Relaxed structures: NbRuCoAl

Biaxial strain was applied to NbRuCoAl in the (001) plane. Positive strain is tensile. The atoms and the rest of the lattice relaxed, so that the only stress is the imposed one.

NbRuCoAl (P4mm), relaxed in PBEsol (VASP):
{"group": "P4mm", "cell": {"a": 3.06, "c": 5.81}, "sites": [["Al", "1a", 0, 0, 0.0074], ["Co", "1b", 0.5, 0.5, 0.2464], ["Nb", "1a", 0, 0, 0.4893], ["Ru", "1b", 0.5, 0.5, 0.7568]]}

NbRuCoAl (P4mm), relaxed in r2SCAN (VASP):
{"group": "P4mm", "cell": {"a": 3.076, "c": 5.832}, "sites": [["Al", "1a", 0, 0, 0.0073], ["Co", "1b", 0.5, 0.5, 0.2468], ["Nb", "1a", 0, 0, 0.4891], ["Ru", "1b", 0.5, 0.5, 0.7568]]}

NbRuCoAl (P4mm), -0.8% biaxial strain in the (001) plane, relaxed in PBEsol (VASP):
{"group": "P4mm", "cell": {"a": 3.035, "c": 5.851}, "sites": [["Al", "1a", 0, 0, 0.0078], ["Co", "1b", 0.5, 0.5, 0.2453], ["Nb", "1a", 0, 0, 0.4894], ["Ru", "1b", 0.5, 0.5, 0.7576]]}

NbRuCoAl (P4mm), -1.6% biaxial strain in the (001) plane, relaxed in PBEsol (VASP) (doubtful):
{"group": "P4mm", "cell": {"a": 3.011, "c": 5.902}, "sites": [["Al", "1a", 0, 0, 0.0081], ["Co", "1b", 0.5, 0.5, 0.2436], ["Nb", "1a", 0, 0, 0.4898], ["Ru", "1b", 0.5, 0.5, 0.7586]]}

NbRuCoAl (P4mm), -2.4% biaxial strain in the (001) plane, relaxed in PBEsol (VASP) (doubtful):
{"group": "P4mm", "cell": {"a": 2.986, "c": 5.975}, "sites": [["Al", "1a", 0, 0, 0.0085], ["Co", "1b", 0.5, 0.5, 0.2404], ["Nb", "1a", 0, 0, 0.491], ["Ru", "1b", 0.5, 0.5, 0.7601]]}

NbRuCoAl (P4mm), -2.4% biaxial strain in the (001) plane, relaxed in r2SCAN (VASP):
{"group": "P4mm", "cell": {"a": 3.002, "c": 5.98}, "sites": [["Al", "1a", 0, 0, 0.0081], ["Co", "1b", 0.5, 0.5, 0.2415], ["Nb", "1a", 0, 0, 0.4905], ["Ru", "1b", 0.5, 0.5, 0.7599]]}

NbRuCoAl (P4mm), -2.4% biaxial strain in the (001) plane, relaxed in PBE (SIESTA):
{"group": "P4mm", "cell": {"a": 3.025, "c": 6.054}, "sites": [["Al", "1a", 0, 0, 0.0086], ["Co", "1b", 0.5, 0.5, 0.24], ["Nb", "1a", 0, 0, 0.4914], ["Ru", "1b", 0.5, 0.5, 0.76]]}

NbRuCoAl (P4mm), -2.4% biaxial strain in the (001) plane, other dimensions held, relaxed in PBEsol (VASP) (doubtful):
{"group": "P4mm", "cell": {"a": 2.986, "c": 5.81}, "sites": [["Al", "1a", 0, 0, 0.0086], ["Co", "1b", 0.5, 0.5, 0.2422], ["Nb", "1a", 0, 0, 0.4892], ["Ru", "1b", 0.5, 0.5, 0.76]]}
